Relaxed structures: InGa2NSb2

In InGa2NSb2, every Ga atom was replaced by B or Al. Each began in the structure of InGa2NSb2, and the atoms and the lattice relaxed within its symmetry.

InGa2NSb2 (Cm), relaxed in r2SCAN-L (VASP):
{"group": "Cm", "cell": {"a": 13.556, "b": 3.983, "c": 5.752, "beta": 114.12}, "sites": [["Ga", "2a", 0.0333, 0, 0.9842], ["Ga", "2a", 0.1614, 0.5, 0.7407], ["In", "2a", 0.3027, 0, 0.2513], ["N", "2a", 0.1573, 0, 0.8956], ["Sb", "2a", 0.013, 0.5, 0.2591], ["Sb", "2a", 0.3323, 0.5, 0.6191]]}

InGa2NSb2 (Cm), relaxed in HSE03 (our DFT code):
{"group": "Cm", "cell": {"a": 13.537, "b": 3.957, "c": 5.743, "beta": 114.23}, "sites": [["Ga", "2a", 0.0338, 0, 0.9828], ["Ga", "2a", 0.1609, 0.5, 0.7418], ["In", "2a", 0.3029, 0, 0.2508], ["N", "2a", 0.1579, 0, 0.8969], ["Sb", "2a", 0.0126, 0.5, 0.2588], ["Sb", "2a", 0.332, 0.5, 0.6189]]}

InGa2NSb2 (Cm), relaxed in HSE06 (our DFT code):
{"group": "Cm", "cell": {"a": 13.513, "b": 3.958, "c": 5.726, "beta": 114.16}, "sites": [["Ga", "2a", 0.339, 0, 0.2586], ["Ga", "2a", 0.4663, 0.5, 0.0171], ["In", "2a", 0.1972, 0.5, 0.7487], ["N", "2a", 0.342, 0.5, 0.1031], ["Sb", "2a", 0.1679, 0, 0.3814], ["Sb", "2a", 0.4876, 0, 0.7411]]}

InB2NSb2 (Cm), unstable to distortion according to a learned potential, relaxed in HSE03 (our DFT code):
{"group": "Cm", "cell": {"a": 12.029, "b": 2.828, "c": 6.599, "beta": 100.92}, "sites": [["B", "2a", 0.0209, 0, 0.9255], ["B", "2a", 0.1748, 0.5, 0.8118], ["In", "2a", 0.2942, 0, 0.2456], ["N", "2a", 0.1245, 0, 0.8335], ["Sb", "2a", 0.0409, 0.5, 0.2299], ["Sb", "2a", 0.3447, 0.5, 0.7037]]}

InB2NSb2 (Cm), unstable to distortion according to a learned potential, relaxed in HSE06 (our DFT code):
{"group": "Cm", "cell": {"a": 12.02, "b": 2.826, "c": 6.584, "beta": 100.9}, "sites": [["B", "2a", 0.0208, 0, 0.9259], ["B", "2a", 0.1749, 0.5, 0.8117], ["In", "2a", 0.2943, 0, 0.2448], ["N", "2a", 0.1244, 0, 0.8334], ["Sb", "2a", 0.0409, 0.5, 0.2306], ["Sb", "2a", 0.3447, 0.5, 0.7035]]}

InAl2NSb2 (Cm), relaxed in r2SCAN-L (VASP):
{"group": "Cm", "cell": {"a": 13.821, "b": 3.164, "c": 6.555, "beta": 106.58}, "sites": [["Al", "2a", 0.0281, 0, 0.9733], ["Al", "2a", 0.1593, 0.5, 0.738], ["In", "2a", 0.3042, 0, 0.2009], ["N", "2a", 0.1264, 0, 0.8402], ["Sb", "2a", 0.0361, 0.5, 0.3135], ["Sb", "2a", 0.346, 0.5, 0.684]]}

InAl2NSb2 (Cm), relaxed in HSE03 (our DFT code):
{"group": "Cm", "cell": {"a": 13.871, "b": 3.143, "c": 6.607, "beta": 105.86}, "sites": [["Al", "2a", 0.0227, 0, 0.9592], ["Al", "2a", 0.1624, 0.5, 0.7472], ["In", "2a", 0.3112, 0, 0.2264], ["N", "2a", 0.1215, 0, 0.8309], ["Sb", "2a", 0.0389, 0.5, 0.3105], ["Sb", "2a", 0.3434, 0.5, 0.6758]]}

InAl2NSb2 (Cm), relaxed in HSE06 (our DFT code):
{"group": "Cm", "cell": {"a": 13.858, "b": 3.141, "c": 6.601, "beta": 105.83}, "sites": [["Al", "2a", 0.0226, 0, 0.959], ["Al", "2a", 0.1624, 0.5, 0.7471], ["In", "2a", 0.3115, 0, 0.2272], ["N", "2a", 0.1214, 0, 0.8304], ["Sb", "2a", 0.0388, 0.5, 0.3102], ["Sb", "2a", 0.3434, 0.5, 0.676]]}

InAl2NSb2 (Cm), held on the lattice of InGa2NSb2, relaxed in HSE03 (our DFT code):
{"group": "Cm", "cell": {"a": 13.538, "b": 3.956, "c": 5.744, "beta": 114.22}, "sites": [["Al", "2a", 0.3405, 0, 0.2479], ["Al", "2a", 0.4641, 0.5, 0.023], ["In", "2a", 0.1957, 0.5, 0.7493], ["N", "2a", 0.3445, 0.5, 0.1093], ["Sb", "2a", 0.17, 0, 0.3802], ["Sb", "2a", 0.4851, 0, 0.7401]]}

InAl2NSb2 (Cm), held on the lattice of InGa2NSb2, relaxed in HSE06 (our DFT code):
{"group": "Cm", "cell": {"a": 13.513, "b": 3.957, "c": 5.727, "beta": 114.15}, "sites": [["Al", "2a", 0.0358, 0, 0.9773], ["Al", "2a", 0.1597, 0.5, 0.7513], ["In", "2a", 0.3041, 0, 0.2516], ["N", "2a", 0.1557, 0, 0.8909], ["Sb", "2a", 0.0145, 0.5, 0.2597], ["Sb", "2a", 0.3302, 0.5, 0.6192]]}
